Crystal record: NdFeC2 (P41)

The starting structure is that of LaRhC2 (P41), with La replaced by Nd, and Rh replaced by Fe.

VASP relaxed the atoms and the lattice in PBE, with PBE PAW potentials (C, Fe_pv, Nd_3), a 520 eV cutoff, Gaussian smearing of 0.1 eV and 7×7×2 k-points along the computed cell's own vectors. The spins are collinear and spin–orbit coupling is left out, so no moment has an orbital part. An atom's moment is the part within a sphere round it, so the atoms' moments needn't add up to the cell's. In a test, such moments on V to Ni lay typically 0.2 to 0.4 μB from measured ordered moments. In a test, a search of spin orders like the one below ended with antiparallel spins for three in four known antiferromagnets, and with parallel ones for seven in eight ferromagnets.

Computing times, on virtual CPUs of a shared Intel Xeon server
Method | k-points | Work | Runs | Total CPU time
PBE (VASP) | 7×7×2 | 1 cell of 16 atoms, relaxed | 7 | 2.3 h
A total includes any relaxation, mostly from another method's geometry, and further runs for band edges, spin states, other properties or references, whose cells and meshes can differ.

The 4f electrons of Nd are frozen in the core, as in Nd³⁺, so no computed moment includes theirs. By Hund's rules the free ion has 3.27 μB, from spin and orbit together, and a crystal's field can lower that. The PBE formation energy is against the pure elements, each relaxed by the same method, and has no fitted corrections. In a test on known compounds, such values lay typically 0.05 eV per atom from measured enthalpies, and over 0.18 in one case of ten. It doesn't show whether the crystal is stable against other compounds.

The crystal is tetragonal (P41). Its 16-atom cell in fractional coordinates:
a, b, c = 3.805, 3.805, 14.537 Å; α, β, γ = 90°, 90°, 90°
C 0.6476 0.3594 0.5891
C 0.6406 0.6476 0.8391
C 0.3594 0.3524 0.3391
C 0.3524 0.6406 0.0891
C 0.8689 0.3598 0.511
C 0.6402 0.8689 0.761
C 0.3598 0.1311 0.261
C 0.1311 0.6402 0.011
Fe 0.6296 0.6406 0.9723
Fe 0.3594 0.6296 0.2223
Fe 0.6406 0.3704 0.7223
Fe 0.3704 0.3594 0.4723
Nd 0.8574 0.8567 0.3713
Nd 0.1433 0.8574 0.6213
Nd 0.8567 0.1426 0.1213
Nd 0.1426 0.1433 0.8713

Spin moments in μB, without the 4f electrons of Nd, in the same order of atoms:
PBE: 0.01 −0.01 −0.01 0.01 −0.01 0.01 0.01 −0.01 1.12 −1.12 −1.12 1.12 −0.02 0.02 0.02 −0.02

Property | Method and value
Net spin moment of the 16-atom cell, without the 4f electrons of Nd | PBE gives 0.00 μB
Formation energy | PBE gives −0.186 eV/atom
Volume | PBE gives 13.16 Å³ per atom

In PBE the state given has antiparallel spins that cancel, and no gap or one of under 0.1 eV. Its spins started with sizes of 3 μB on Fe. The crystal was first relaxed from a start with parallel spins, and two other patterns of signs were then tried at that geometry. The lower lay 15 meV per atom of Fe below the first state, so it was relaxed in its turn and is the one given. The first had parallel spins, with a net moment of 3.47 μB for this cell. An order that wasn't tried may lie lower. The relaxation kept the symmetry of the atoms and their starting spins. Any distortions of under 0.02 Å were then averaged out.